Relaxed structures: Co2Pt3

Films of Co2Pt3 with (110) faces were cut to different thicknesses. Each has the bulk's composition, and bare surfaces. Indices refer to the conventional cell of the ordered crystal (I4/mmm). On the cubic axes of the simpler crystal in which Co and Pt aren't told apart, (110) is of the type {100}. The in-plane lattice was held at the bulk's, and all atoms relaxed.

The (110) surface of Co2Pt3 (I4/mmm), 3.8 Å film, spin-polarized, relaxed in PBEsol:
10
Lattice="3.7988 0 0 -1.8994 9.2782 0 0 0 14.8996" pbc="T T F"
Pt 1.899 0 6.537
Pt 1.899 3.639 6.502
Pt 0 5.639 6.502
Co 0 1.846 6.677
Co 1.899 7.432 6.677
Co 1.899 1.846 8.222
Co 0 7.432 8.222
Pt 0 0 8.362
Pt 0 3.639 8.398
Pt 1.899 5.639 8.398

The (110) surface of Co2Pt3 (I4/mmm), 5.7 Å film, spin-polarized, relaxed in PBEsol:
15
Lattice="3.7988 0 0 -1.8994 9.2782 0 0 0 16.7991" pbc="T T F"
Pt 1.899 3.61 6.509
Pt 0 5.668 6.509
Pt 1.899 0 6.554
Co 0 1.826 6.613
Co 1.899 7.452 6.613
Pt 0 0 8.4
Co 1.899 1.838 8.4
Pt 0 3.593 8.4
Pt 1.899 5.686 8.4
Co 0 7.44 8.4
Pt 1.899 0 10.245
Co 0 1.826 10.186
Co 1.899 7.452 10.186
Pt 1.899 3.61 10.29
Pt 0 5.668 10.29

The (110) surface of Co2Pt3 (I4/mmm), 7.6 Å film, spin-polarized, relaxed in PBEsol:
20
Lattice="3.7988 0 0 -1.8994 9.2782 0 0 0 18.6987" pbc="T T F"
Pt 1.899 3.617 6.509
Pt 0 5.662 6.509
Pt 1.899 0 6.555
Co 0 1.82 6.633
Co 1.899 7.458 6.633
Co 1.899 1.831 8.322
Co 0 7.448 8.322
Pt 0 0 8.416
Pt 0 3.586 8.402
Pt 1.899 5.693 8.402
Pt 1.899 0 10.283
Pt 1.899 3.586 10.296
Pt 0 5.693 10.296
Co 0 1.831 10.376
Co 1.899 7.448 10.376
Pt 0 0 12.143
Co 1.899 1.82 12.066
Co 0 7.458 12.066
Pt 0 3.617 12.19
Pt 1.899 5.662 12.19
